Relaxed structures: In4AlPSb4

Films of In4AlPSb4 with (100) faces were cut to different thicknesses. Each has the bulk's composition, and bare surfaces. Indices refer to the conventional cell of the ordered crystal (Imm2). The in-plane lattice was held at the bulk's, and all atoms relaxed.

The (100) surface of In4AlPSb4 (Imm2), 4.4 Å film, relaxed in HSE06:
20
Lattice="6.3034 0 0 0 22.5295 0 0 0 15.2209" pbc="T T F"
Sb 1.825 4.43 6.091
Sb 1.874 9.13 6.119
Sb 1.874 13.399 6.119
Sb 1.825 18.1 6.091
P 1.69 0 6.614
Al 3.019 11.265 7.221
In 2.92 6.76 7.256
In 2.92 15.77 7.256
In 2.845 2.123 7.374
In 2.845 20.407 7.374
In 5.997 9.142 7.847
In 5.997 13.387 7.847
Al 6.171 0 8
In 6.071 4.505 7.965
In 6.071 18.024 7.965
P 4.842 11.265 8.607
Sb 5.026 2.134 9.102
Sb 4.977 6.835 9.13
Sb 4.977 15.695 9.13
Sb 5.026 20.395 9.102

The (100) surface of In4AlPSb4 (Imm2), 4.4 Å film, relaxed in PBEsol:
20
Lattice="6.2726 0 0 0 22.4435 0 0 0 15.2209" pbc="T T F"
Sb 1.825 4.42 6.079
Sb 1.87 9.099 6.136
Sb 1.87 13.344 6.136
Sb 1.825 18.023 6.079
P 1.694 0 6.556
In 2.897 6.731 7.283
Al 3.002 11.222 7.273
In 2.897 15.713 7.283
In 2.822 2.114 7.369
In 2.822 20.329 7.369
Al 6.138 0 7.948
In 6.033 4.491 7.938
In 5.958 9.108 7.852
In 5.958 13.336 7.852
In 6.033 17.952 7.938
P 4.83 11.222 8.665
Sb 5.006 2.122 9.084
Sb 4.962 6.802 9.142
Sb 4.962 15.642 9.142
Sb 5.006 20.321 9.084

The (100) surface of In4AlPSb4 (Imm2), 4.4 Å film, relaxed in r2SCAN:
20
Lattice="6.3096 0 0 0 22.5708 0 0 0 15.2209" pbc="T T F"
Sb 1.832 4.441 6.086
Sb 1.878 9.146 6.123
Sb 1.878 13.424 6.123
Sb 1.832 18.13 6.086
P 1.693 0 6.618
Al 3.019 11.285 7.227
In 2.921 6.771 7.263
In 2.921 15.8 7.263
In 2.844 2.13 7.377
In 2.844 20.441 7.377
In 5.998 9.156 7.844
In 5.998 13.415 7.844
Al 6.173 0 7.994
In 6.076 4.515 7.958
In 6.076 18.056 7.958
P 4.848 11.285 8.603
Sb 5.033 2.139 9.098
Sb 4.986 6.845 9.135
Sb 4.986 15.726 9.135
Sb 5.033 20.432 9.098

The (100) surface of In4AlPSb4 (Imm2), 6.7 Å film, relaxed in HSE06:
30
Lattice="6.3034 0 0 0 22.5295 0 0 0 17.4418" pbc="T T F"
Sb 1.509 4.428 6.098
Sb 1.509 18.102 6.098
Sb 1.619 9.228 6.207
Sb 1.619 13.302 6.207
P 1.482 0 6.572
In 2.876 6.776 6.842
In 2.876 15.754 6.842
In 2.865 2.098 6.906
In 2.865 20.431 6.906
Al 3.061 11.265 7.098
Al 0.468 0 8.721
Sb 5.037 2.096 8.721
In 0.314 4.465 8.721
Sb 4.982 6.804 8.721
In 0.207 9.234 8.721
P 4.8 11.265 8.721
In 0.207 13.296 8.721
Sb 4.982 15.726 8.721
In 0.314 18.064 8.721
Sb 5.037 20.434 8.721
Al 3.061 11.265 10.344
In 2.865 2.098 10.535
In 2.865 20.431 10.535
In 2.876 6.776 10.6
In 2.876 15.754 10.6
P 1.482 0 10.87
Sb 1.619 9.228 11.235
Sb 1.619 13.302 11.235
Sb 1.509 4.428 11.343
Sb 1.509 18.102 11.343

The (100) surface of In4AlPSb4 (Imm2), 6.7 Å film, relaxed in PBEsol:
30
Lattice="6.2726 0 0 0 22.4435 0 0 0 17.4418" pbc="T T F"
Sb 1.491 4.41 6.098
Sb 1.491 18.034 6.098
Sb 1.595 9.191 6.203
Sb 1.595 13.252 6.203
P 1.467 0 6.557
In 2.845 2.093 6.932
In 2.849 6.749 6.871
In 2.849 15.695 6.871
In 2.845 20.35 6.932
Al 3.034 11.222 7.118
Al 0.505 0 8.721
Sb 5.03 2.083 8.721
In 0.344 4.449 8.721
Sb 4.974 6.781 8.721
In 0.227 9.21 8.721
P 4.789 11.222 8.721
In 0.227 13.233 8.721
Sb 4.974 15.662 8.721
In 0.344 17.995 8.721
Sb 5.03 20.36 8.721
Al 3.034 11.222 10.324
In 2.845 2.093 10.51
In 2.845 20.35 10.51
In 2.849 6.749 10.571
In 2.849 15.695 10.571
P 1.467 0 10.885
Sb 1.595 9.191 11.238
Sb 1.595 13.252 11.238
Sb 1.491 4.41 11.344
Sb 1.491 18.034 11.344

The (100) surface of In4AlPSb4 (Imm2), 6.7 Å film, relaxed in r2SCAN:
30
Lattice="6.3096 0 0 0 22.5708 0 0 0 17.4418" pbc="T T F"
Sb 1.51 4.436 6.092
Sb 1.51 18.135 6.092
Sb 1.618 9.244 6.201
Sb 1.618 13.326 6.201
P 1.486 0 6.572
In 2.875 6.789 6.842
In 2.875 15.782 6.842
In 2.868 2.103 6.905
In 2.868 20.468 6.905
Al 3.061 11.285 7.093
Al 0.474 0 8.721
Sb 5.047 2.1 8.721
In 0.325 4.474 8.721
Sb 4.988 6.814 8.721
In 0.206 9.25 8.721
P 4.795 11.285 8.721
In 0.206 13.32 8.721
Sb 4.988 15.757 8.721
In 0.325 18.097 8.721
Sb 5.047 20.471 8.721
Al 3.061 11.285 10.349
In 2.868 2.103 10.537
In 2.868 20.468 10.537
In 2.875 6.789 10.6
In 2.875 15.782 10.6
P 1.486 0 10.87
Sb 1.618 9.244 11.24
Sb 1.618 13.326 11.24
Sb 1.51 4.436 11.35
Sb 1.51 18.135 11.35

The (100) surface of In4AlPSb4 (Imm2), 8.9 Å film, relaxed in HSE06:
40
Lattice="6.3034 0 0 0 22.5295 0 0 0 19.6628" pbc="T T F"
Sb 1.533 4.399 6.026
Sb 1.533 18.13 6.026
Sb 1.655 9.247 6.154
Sb 1.655 13.283 6.154
P 1.434 0 6.667
In 2.782 6.765 6.932
In 2.782 15.764 6.932
In 2.798 2.094 7.052
In 2.798 20.436 7.052
Al 3 11.265 7.245
In 0.161 4.466 8.516
In 0.083 9.216 8.525
In 0.083 13.314 8.525
In 0.161 18.064 8.516
Al 0.36 0 8.753
Sb 4.952 2.085 8.825
Sb 4.895 6.806 8.766
P 4.765 11.265 8.817
Sb 4.895 15.723 8.766
Sb 4.952 20.444 8.825
P 1.614 0 10.846
Sb 1.8 9.179 10.838
Sb 1.8 13.35 10.838
Sb 1.743 4.459 10.897
Al 3.511 11.265 10.91
Sb 1.743 18.071 10.897
In 3.235 2.049 11.137
In 3.313 6.799 11.147
In 3.313 15.731 11.147
In 3.235 20.481 11.137
Al 6.152 0 12.418
In 5.95 9.171 12.611
In 5.95 13.358 12.611
In 5.934 4.5 12.731
In 5.934 18.03 12.731
P 4.585 11.265 12.995
Sb 4.807 2.018 13.509
Sb 4.807 20.511 13.509
Sb 4.684 6.865 13.637
Sb 4.684 15.664 13.637

The (100) surface of In4AlPSb4 (Imm2), 8.9 Å film, relaxed in PBEsol:
40
Lattice="6.2726 0 0 0 22.4435 0 0 0 19.6628" pbc="T T F"
Sb 1.521 4.38 6.028
Sb 1.521 18.063 6.028
Sb 1.639 9.217 6.159
Sb 1.639 13.227 6.159
P 1.42 0 6.645
In 2.746 6.74 6.967
In 2.746 15.704 6.967
In 2.777 2.087 7.078
In 2.777 20.356 7.078
Al 2.969 11.222 7.287
In 0.17 4.45 8.517
In 0.09 9.183 8.531
In 0.09 13.261 8.531
In 0.17 17.993 8.517
Al 0.382 0 8.747
Sb 4.938 2.074 8.833
Sb 4.875 6.781 8.775
P 4.757 11.222 8.832
Sb 4.875 15.662 8.775
Sb 4.938 20.37 8.833
P 1.621 0 10.83
Sb 1.802 9.148 10.83
Sb 1.802 13.296 10.83
Sb 1.739 4.441 10.888
Al 3.519 11.222 10.916
Sb 1.739 18.003 10.888
In 3.226 2.039 11.131
In 3.307 6.771 11.146
In 3.307 15.672 11.146
In 3.226 20.404 11.131
Al 6.105 0 12.375
In 5.914 9.135 12.584
In 5.914 13.309 12.584
In 5.883 4.482 12.696
In 5.883 17.962 12.696
P 4.557 11.222 13.018
Sb 4.775 2.005 13.504
Sb 4.775 20.438 13.504
Sb 4.658 6.841 13.635
Sb 4.658 15.602 13.635

The (100) surface of In4AlPSb4 (Imm2), 8.9 Å film, relaxed in r2SCAN:
40
Lattice="6.3096 0 0 0 22.5708 0 0 0 19.6628" pbc="T T F"
Sb 1.53 4.408 6.018
Sb 1.53 18.162 6.018
Sb 1.656 9.262 6.151
Sb 1.656 13.309 6.151
P 1.433 0 6.668
In 2.781 6.776 6.933
In 2.781 15.795 6.933
In 2.797 2.1 7.046
In 2.797 20.471 7.046
Al 3.007 11.285 7.231
In 0.167 4.473 8.517
In 0.085 9.235 8.529
In 0.085 13.336 8.529
In 0.167 18.098 8.517
Al 0.362 0 8.754
Sb 4.958 2.088 8.817
Sb 4.904 6.818 8.761
P 4.764 11.285 8.812
Sb 4.904 15.753 8.761
Sb 4.958 20.482 8.817
Sb 1.803 9.197 10.846
Sb 1.803 13.374 10.846
P 1.61 0 10.851
Sb 1.749 4.467 10.902
Al 3.517 11.285 10.909
Sb 1.749 18.104 10.902
In 3.24 2.05 11.134
In 3.322 6.812 11.145
In 3.322 15.759 11.145
In 3.24 20.521 11.134
Al 6.161 0 12.432
In 5.952 9.186 12.617
In 5.952 13.385 12.617
In 5.935 4.51 12.73
In 5.935 18.061 12.73
P 4.588 11.285 12.994
Sb 4.811 2.024 13.512
Sb 4.811 20.547 13.512
Sb 4.685 6.877 13.645
Sb 4.685 15.694 13.645
